Trigonal SrAgAl2 from first principles

This crystal was built from SrCuAl2 (R3m) by replacing Cu by Ag.

Method
The DFT code relaxed the cell in r2SCAN, with the DFT code's soft PAW datasets, plane waves to 500 eV, Gaussian smearing of 0.1 eV. A copy was also relaxed with PBEsol.

Computing times, on virtual CPUs of a shared AMD EPYC server
Method | k-points | One run
r2SCAN | 11×11×11 | 43 s on 1 CPU
PBEsol | 11×11×11 | 37 s on 1 CPU
r2SCAN+rVV10 | 11×11×11 | 38 s on 1 CPU
HSE06 | 9×9×9 | 52 s on 6 CPUs
One run is the wall time to compute the 4-atom cell from scratch, at fixed geometry with those k-points, plus any analysis of its bands, orbitals and charges, which differs between methods.

The plasma energy is the unscreened one, from the bands' slopes on the Fermi surface, which was sampled on a fine grid of its own, and not on the k-mesh. It is not the plasmon's energy, which is shifted by transitions between bands. Among metals that have been measured, Drude fits to optical data mostly come within 10% of such values for simple and noble metals. They are up to about 40% lower for transition metals and their compounds, and lower still for strongly correlated ones. The mean over directions is a root mean square. The resistivity is only the part that phonons cause in a perfect, ordered crystal, by the Boltzmann equation with harmonic phonons and no thermal expansion. In tests, half of 74 compounds measured 1.1 to 2 times r2SCAN's value, or 1.2 to 2.1 times PBEsol's, in part from their defects. A quarter measured more, carbides often several times as much, and a few about a third less than was computed. The mean over directions is the inverse of the mean conductivity, and is near a polycrystal's value.

Properties
Formation energy (eV/atom): r2SCAN gives −0.243, PBEsol gives −0.221
Volume per atom (Å³): r2SCAN gives 24.93, PBEsol gives 24.27
Resistivity from phonons at 300 K (mean over directions), in μΩ cm: r2SCAN gives 24.7, PBEsol gives 23.3
Drude plasma energy (mean over directions), in eV: r2SCAN gives 4.70, PBEsol gives 4.69

It has no band gap in r2SCAN. It has none in HSE06 either.

Stability
At 0 K, r2SCAN finds no imaginary vibration in a supercell of 256 atoms.

Structure
The crystal is trigonal (R3m). Its primitive cell in JSON:
{"lattice_angstrom": [[4.4663, 0.0, 0.0], [-2.2331, -3.8679, 0.0], [0.0, 2.5786, -5.7719]], "species": ["Al", "Al", "Ag", "Sr"], "fractional": [[0.5247, 0.0495, 0.5742], [0.7985, 0.5969, 0.3954], [0.1918, 0.3837, 0.5755], [0.0004, 0.0009, 0.0013]]}